Relaxed structures: W3GaN

The amount of S in W3GaN was varied, by putting it in place of one N atom in cells of 35 and 20 atoms. In each cell the atoms and the lattice relaxed.

S substituting for N in W3GaN (Pm-3m), 14.3% S, relaxed in PBEsol (VASP):
{"group": "R-3", "cell": {"a": 15.44, "c": 7.155}, "sites": [["Ga", "3a", 0, 0, 0], ["Ga", "18f", 0.0479, 0.2386, 0.6667], ["N", "18f", 0.0504, 0.2435, 0.1572], ["S", "3b", 0, 0, 0.5], ["W", "9e", 0, 0.5, 0], ["W", "18f", 0.0254, 0.6216, 0.3378], ["W", "18f", 0.0262, 0.1281, 0.3177], ["W", "18f", 0.0718, 0.856, 0.999]]}

S substituting for N in W3GaN (Pm-3m), 25% S, relaxed in PBEsol (VASP):
{"group": "Im-3m", "cell": {"a": 8.324}, "sites": [["Ga", "8c", 0.25, 0.25, 0.25], ["N", "6b", 0, 0, 0.5], ["S", "2a", 0, 0, 0], ["W", "12d", 0, 0.25, 0.5], ["W", "12e", 0, 0, 0.2666]]}
